Relaxed structures: TiRu4Al3

The Al and Ti atoms of TiRu4Al3 were arranged in different patterns on the sites that they share. All patterns used one cell of 16 atoms with 8 of these sites, and the atoms and the lattice relaxed.

TiRu4Al3 (Fmmm), relaxed in r2SCAN (VASP):
{"group": "Fmmm", "cell": {"a": 6.021, "b": 6.022, "c": 11.973}, "sites": [["Al", "4b", 0, 0, 0.5], ["Al", "8i", 0, 0, 0.2506], ["Ru", "16j", 0.25, 0.25, 0.1275], ["Ti", "4a", 0, 0, 0]]}

TiRu4Al3 (started in Fmmm), relaxed in PBEsol (GPAW) (doubtful: it relaxed to a cell whose proportions differ from the given one's by over 8%):
{"group": "I4/mmm", "cell": {"a": 4.245, "c": 11.952}, "sites": [["Al", "2b", 0, 0, 0.5], ["Al", "4e", 0, 0, 0.2504], ["Ru", "8g", 0, 0.5, 0.1273], ["Ti", "2a", 0, 0, 0]]}

TiRu4Al3 (Cmcm), relaxed in PBEsol (GPAW) (doubtful: it relaxed to a cell whose proportions differ from the given one's by over 8%):
{"group": "Cmcm", "cell": {"a": 5.984, "b": 11.977, "c": 6.008}, "sites": [["Al", "4c", 0, 0.1236, 0.25], ["Al", "4c", 0, 0.3727, 0.25], ["Al", "4c", 0, 0.3729, 0.75], ["Ru", "8d", 0.25, 0.25, 0], ["Ru", "8e", 0.245, 0.5, 0], ["Ti", "4c", 0, 0.1231, 0.75]]}

TiRu4Al3 (Cmmm), relaxed in PBEsol (GPAW) (doubtful: it relaxed to a cell whose proportions differ from the given one's by over 8%):
{"group": "Cmmm", "cell": {"a": 5.993, "b": 11.992, "c": 5.995}, "sites": [["Al", "4i", 0, 0.1215, 0], ["Al", "4i", 0, 0.3751, 0], ["Al", "4j", 0, 0.3729, 0.5], ["Ru", "8m", 0.25, 0.25, 0.2441], ["Ru", "8o", 0.2468, 0.5, 0.2506], ["Ti", "4j", 0, 0.1268, 0.5]]}

TiRu4Al3 (P4/mmm), relaxed in r2SCAN (VASP):
{"group": "P4/mmm", "cell": {"a": 5.998, "c": 3.016}, "sites": [["Al", "1a", 0, 0, 0], ["Al", "2f", 0, 0.5, 0], ["Ru", "4k", 0.2475, 0.2475, 0.5], ["Ti", "1c", 0.5, 0.5, 0]]}
